Trigonal Cs2ZrWCl6 from first principles

This crystal was modelled from Cs2TiWI6 (P-3m1; itself made from CsVBr3 by substitution) by replacing I by Cl, then replacing Ti by Zr.

PBE: plane-wave DFT (VASP), gave the structure
PET-MAD-S 1.6: machine-learned potential, relaxed for itself

Computing times, on virtual CPUs of a shared server
Method | k-points | One run
PBE (VASP) | 5×5×6 | 3.3 min on 1 CPU
r2SCAN (VASP) | 5×5×6 | 9.8 min on 1 CPU
PET-MAD-S 1.6 | n/a | under 1 s on 1 CPU
One run is the wall time to compute the 10-atom cell from scratch, at fixed geometry with those k-points, plus any analysis of its bands, orbitals and charges, which differs between methods.

A machine-learned potential finds that this structure, once disturbed, distorts and gains at least 13 meV per atom. Spin-orbit coupling is left out of the properties listed below, though the crystal holds W.

The crystal is trigonal (P-3m1). Its primitive cell in fractional coordinates:
a, b, c = 7.936, 7.936, 5.373 Å; α, β, γ = 90°, 90°, 120°
Zr 0 0 0
Cl 0.1618 0.8382 0.2646
Cl 0.8382 0.6764 0.7354
Cl 0.1618 0.3236 0.2646
Cl 0.8382 0.1618 0.7354
Cl 0.3236 0.1618 0.7354
Cl 0.6764 0.8382 0.2646
Cs 0.6667 0.3333 0.2415
Cs 0.3333 0.6667 0.7585
W 0 0 0.5

Property | Method and value
Band gap (eV) | PBE gives 0.32
Formation energy (eV/atom) | PBE gives −1.340, PET-MAD-S 1.6 gives −1.562
Volume per atom (Å³) | PBE gives 29.31, PET-MAD-S 1.6 gives 27.43
Bulk modulus (GPa) | PET-MAD-S 1.6 gives 24
Harmonic-mean electron mass (m_e) | PBE gives 0.082
Harmonic-mean hole mass (m_e) | PBE gives 1.06
Highest TO phonon at Γ (cm⁻¹) | PBE gives 266, PET-MAD-S 1.6 gives 281

In PBE the gap is indirect; the valence edge is mainly W d; the conduction edge is mainly Zr d.

At 0 K, PBE finds it unstable, with imaginary vibration at the zone centre (down to 206i cm⁻¹).